Cubic Ca3Au8 from first principles

The starting structure is that of Ca3Ag8 (Im-3m), with Ag replaced by Au.

We optimised the atoms and lattice with plane-wave r2SCAN in VASP, keeping the symmetry. For comparison we relaxed it with PBEsol (GPAW), the machine-learned potential MACE-MPA-0 and LDA (VASP).

Computing times, on virtual CPUs of a shared AMD EPYC server
Method | k-points | One run
r2SCAN (VASP) | 4×4×4 | not given
r2SCAN (GPAW) | 4×4×4 | 8.3 min on 8 CPUs
PBEsol (GPAW) | 4×4×4 | 4.6 min on 8 CPUs
LDA (VASP) | 4×4×4 | not given
SCAN (VASP) | 4×4×4 | not given
MACE-MPA-0 | n/a | under 1 s on 1 CPU
One run is the wall time to compute the 22-atom cell from scratch, at fixed geometry with those k-points, plus any analysis of its bands, orbitals and charges, which differs between methods.

A machine-learned potential finds that this structure, once disturbed, distorts and gains at least 25 meV per atom. The density of states is a broadened average over interpolated bands, and can be 20% or more from the value at the Fermi level itself. The k-mesh alone can make changes of about 3% in the density of states, so its trend here is hardly resolved.

Cubic, Im-3m (No. 229), with a = 9.955 Å
Ca 12e (0, 0, 0.295)
Au 24h (0, 0.333, 0.333), 8c (1/4, 1/4, 1/4)

Property | r2SCAN | PBEsol | MACE-MPA-0 | LDA
Formation energy (eV/atom) | −0.536 | −0.496 | −0.492 | −0.519
Volume per atom (Å³) | 22.42 | 21.85 | 23.32 | 20.92
Bulk modulus (GPa) | n/a | n/a | 42 | n/a
Density of states within 0.4 eV of E_F (states/eV per atom) | 0.38 | 0.41 | n/a | 0.42

It has no band gap in r2SCAN, and the states at the Fermi level are mainly Au d and Au p.

At 0 K, MACE-MPA-0 finds it unstable, with imaginary vibration at the zone centre (down to 41i cm⁻¹).